AgCu2Bi4 (R-3m)

This crystal was derived from AgCu2Sn4 (R-3m) by replacing Sn by Bi.

How was it computed?
We optimised the atoms and lattice with plane-wave r2SCAN in our DFT code, keeping the symmetry. For comparison we relaxed it with the hybrid HSE06 (our DFT code), PBEsol (our DFT code) and the machine-learned potential PET-OMat-S.

Computing times, on virtual CPUs of a shared AMD EPYC server
Method | k-points | One run
r2SCAN (our DFT code) | 11×11×11 | 3 min on 1 CPU
PBEsol (our DFT code) | 11×11×11 | 2.2 min on 1 CPU
mBEEF (VASP) | 11×11×11 | not given
r2SCAN+SOC (our DFT code) | 11×11×11 | 95 s on 4 CPUs
HISS (our DFT code) | 9×9×9 | 55 s on 16 CPUs
HSE06 (our DFT code) | 9×9×9 | 51 s on 16 CPUs
PET-OMat-S | n/a | under 1 s on 1 CPU
One run is the wall time to compute the 7-atom cell from scratch, at fixed geometry with those k-points, plus any analysis of its bands, orbitals and charges, which differs between methods.

HSE06 tends to make a metal's bands too wide and its moments too large, so a GGA is often nearer to measurement. The density of states is a broadened average over interpolated bands, and can be 20% or more from the value at the Fermi level itself.

Where are the atoms?
The crystal is trigonal, R-3m (No. 166, hexagonal axes), with a = 4.545 Å, c = 28.923 Å. Its sites are Cu 6c (0, 0, 0.0942); Ag 3a (0, 0, 0); Bi 6c (0, 0, 0.2025), 6c (0, 0, 0.3850).

What does the calculation predict?
Formation energy (eV/atom): r2SCAN gives 0.159, HSE06 gives 0.092, PBEsol gives 0.104, PET-OMat-S gives 0.123
Volume per atom (Å³): r2SCAN gives 24.64, HSE06 gives 24.70, PBEsol gives 23.88, PET-OMat-S gives 25.35
Bulk modulus (GPa): r2SCAN gives 66, PBEsol gives 73, PET-OMat-S gives 56
Density of states at E_F (states/eV per atom): r2SCAN gives 0.45, HSE06 gives 0.39, PBEsol gives 0.44
Shear modulus (GPa): r2SCAN gives 12, PBEsol gives 14, PET-OMat-S gives 9
Debye temperature from elasticity (K): r2SCAN gives 126, PBEsol gives 135, PET-OMat-S gives 109
Highest phonon at Γ (cm⁻¹): PBEsol gives 158, PET-OMat-S gives 143

It has no band gap in r2SCAN. It has none in HISS or HSE06 either.

What is known of its stability?
At 0 K, PBEsol finds no imaginary vibration at the zone centre. In r2SCAN it is unstable against its elements.